Relaxed structures: WMoO6

One point defect at a time was put into WMoO6: O vacancy (next to 1 Mo); Mo-on-W antisite. The perfect cell has 32 atoms. Its lattice was held, and the atoms relaxed.

A neutral O vacancy (next to 1 Mo) in WMoO6 (P4mm), 32-atom cell, spin-polarized, relaxed in PBEsol (VASP):
{"group": "I4mm", "cell": {"a": 10.608, "c": 7.927}, "sites": [["Mo", "2a", 0, 0, 0.269], ["Mo", "2a", 0, 0, 0.7276], ["Mo", "4b", 0, 0.5, 0.207], ["O", "2a", 0, 0, 0.4989], ["O", "4b", 0, 0.5, 0.4905], ["O", "8c", 0.1219, 0.1219, 0.7733], ["O", "8c", 0.1229, 0.1229, 0.2363], ["O", "8c", 0.2408, 0.2408, 0.5025], ["O", "16e", 0.1251, 0.3745, 0.7439], ["W", "8c", 0.2497, 0.2497, 0.2783]]}

A neutral Mo-on-W antisite in WMoO6 (P4mm), 32-atom cell, relaxed in PBEsol (VASP):
{"group": "I4mm", "cell": {"a": 10.608, "c": 7.927}, "sites": [["Mo", "2a", 0, 0, 0.0356], ["Mo", "8c", 0.2496, 0.2496, 0.9634], ["O", "2a", 0, 0, 0.254], ["O", "2a", 0, 0, 0.7552], ["O", "4b", 0, 0.5, 0.2563], ["O", "8c", 0.125, 0.125, 0.0015], ["O", "8c", 0.1255, 0.1255, 0.4982], ["O", "8c", 0.249, 0.249, 0.7467], ["O", "16e", 0.1253, 0.3744, 0.0003], ["W", "2a", 0, 0, 0.5339], ["W", "4b", 0, 0.5, 0.0334]]}
